Relaxed structures: BaAl2ZrO6

In BaAl2ZrO6, every Zr atom was replaced by Ti, Sn or Hf. Each began in the structure of BaAl2ZrO6, and the atoms and the lattice relaxed within its symmetry.

BaAl2ZrO6 (R32), unstable to distortion according to a learned potential, relaxed in PBE+U (VASP):
{"group": "R32", "cell": {"a": 5.388, "c": 13.272}, "sites": [["Al", "6c", 0, 0, 0.2551], ["Ba", "3a", 0, 0, 0], ["O", "9d", 0, 0.4649, 0], ["O", "9e", 0, 0.6146, 0.5], ["Zr", "3b", 0, 0, 0.5]]}

BaAl2TiO6 (R32), unstable to distortion according to a learned potential, relaxed in PBE+U (VASP):
{"group": "R32", "cell": {"a": 5.342, "c": 13.445}, "sites": [["Al", "6c", 0, 0, 0.2583], ["Ba", "3a", 0, 0, 0], ["O", "9d", 0, 0.4643, 0], ["O", "9e", 0, 0.635, 0.5], ["Ti", "3b", 0, 0, 0.5]]}

BaAl2SnO6 (R32), unstable to distortion according to a learned potential, relaxed in PBE+U (VASP):
{"group": "R32", "cell": {"a": 5.394, "c": 13.536}, "sites": [["Al", "6c", 0, 0, 0.2589], ["Ba", "3a", 0, 0, 0], ["O", "9d", 0, 0.4662, 0], ["O", "9e", 0, 0.6162, 0.5], ["Sn", "3b", 0, 0, 0.5]]}

BaAl2HfO6 (R32), unstable to distortion according to a learned potential, relaxed in PBE+U (VASP):
{"group": "R32", "cell": {"a": 5.38, "c": 13.259}, "sites": [["Al", "6c", 0, 0, 0.255], ["Ba", "3a", 0, 0, 0], ["Hf", "3b", 0, 0, 0.5], ["O", "9d", 0, 0.4644, 0], ["O", "9e", 0, 0.6182, 0.5]]}
